Relaxed structures: AlBN2

In a sheet of AlBN2, one B atom in 8 was replaced by Si, Zn or Ge. All runs used one cell of 32 atoms, in which the atoms and the in-plane lattice relaxed.

Si substituting for B in a sheet of AlBN2, 1 in 8, spin-polarized, relaxed in LDA (GPAW):
32
Lattice="-5.5838 9.6715 0 -5.8181 -9.8068 0 0 0 13" pbc="T T F"
N -5.623 -8.073 6.5
B -4.396 -7.367 6.5
N -4.494 -5.817 6.5
N -7.028 -5.67 6.5
B -5.795 -4.957 6.5
N -5.888 -3.401 6.5
N -8.407 -3.251 6.5
N -2.759 -3.205 6.5
Al -9.998 -2.537 6.5
B -7.182 -2.541 6.5
Al -4.347 -2.478 6.5
N -7.279 -0.986 6.5
N -9.774 -0.807 6.5
N -4.14 -0.746 6.5
N -1.674 -0.638 6.5
Al -11.384 -0.136 6.5
B -8.555 -0.103 6.5
Al -5.743 -0.077 6.5
B -2.98 0.082 6.5
N -8.681 1.443 6.5
N -5.528 1.644 6.5
N -3.029 1.566 6.5
Al -7.126 2.319 6.5
B -4.295 2.356 6.5
Al -1.418 2.401 6.5
N -4.346 3.848 6.5
N -6.904 4.042 6.5
B -5.607 4.631 6.5
Al -8.507 4.728 6.5
Al -2.818 4.825 6.5
N -5.578 6.123 6.5
Si -6.892 7.305 6.5

Zn substituting for B in a sheet of AlBN2, 1 in 8, spin-polarized, relaxed in LDA (GPAW):
32
Lattice="-5.6022 9.7033 0 -5.8369 -9.8388 0 0 0 13" pbc="T T F"
Al -5.828 -9.77 6.5
N -5.639 -8.053 6.5
B -4.408 -7.372 6.5
N -4.512 -5.847 6.5
N -7.049 -5.687 6.5
B -5.813 -4.973 6.5
N -5.92 -3.41 6.5
N -8.393 -3.282 6.5
N -2.874 -3.276 6.5
Al -9.975 -2.588 6.5
B -7.188 -2.557 6.5
Al -4.382 -2.474 6.5
N -7.325 -0.989 6.5
N -9.864 -0.843 6.5
N -4.146 -0.73 6.5
N -1.648 -0.53 6.5
B -8.623 -0.127 6.5
Al -5.769 -0.083 6.5
B -2.959 0.095 6.5
N -8.721 1.428 6.5
N -5.554 1.645 6.5
N -3.053 1.588 6.5
Al -7.158 2.323 6.5
B -4.315 2.36 6.5
Al -1.437 2.41 6.5
N -4.353 3.84 6.5
N -6.907 4.052 6.5
Al -8.536 4.719 6.5
B -5.599 4.667 6.5
Al -2.833 4.828 6.5
N -5.485 6.115 6.5
Zn -6.915 7.328 6.5

Ge substituting for B in a sheet of AlBN2, 1 in 8, spin-polarized, relaxed in LDA (GPAW):
32
Lattice="-5.637 9.7636 0 -5.7989 -9.857 0 0 0 13" pbc="T T F"
Al -5.778 -9.805 6.5
N -5.61 -8.079 6.5
B -4.382 -7.388 6.5
N -4.485 -5.843 6.5
N -7.029 -5.686 6.5
B -5.794 -4.973 6.5
N -5.894 -3.403 6.5
N -8.392 -3.26 6.5
N -2.818 -3.254 6.5
Al -9.971 -2.542 6.5
B -7.18 -2.542 6.5
Al -4.367 -2.463 6.5
N -7.313 -0.969 6.5
N -9.835 -0.796 6.5
N -4.156 -0.726 6.5
N -1.686 -0.489 6.5
B -8.602 -0.084 6.5
Al -5.769 -0.057 6.5
B -3.011 0.138 6.5
N -8.723 1.474 6.5
N -3.069 1.614 6.5
N -5.567 1.667 6.5
Al -7.162 2.355 6.5
B -4.33 2.382 6.5
Al -1.44 2.427 6.5
N -4.364 3.858 6.5
N -6.935 4.086 6.5
B -5.614 4.646 6.5
Al -8.544 4.772 6.5
Al -2.846 4.862 6.5
N -5.494 6.107 6.5
Ge -6.921 7.395 6.5
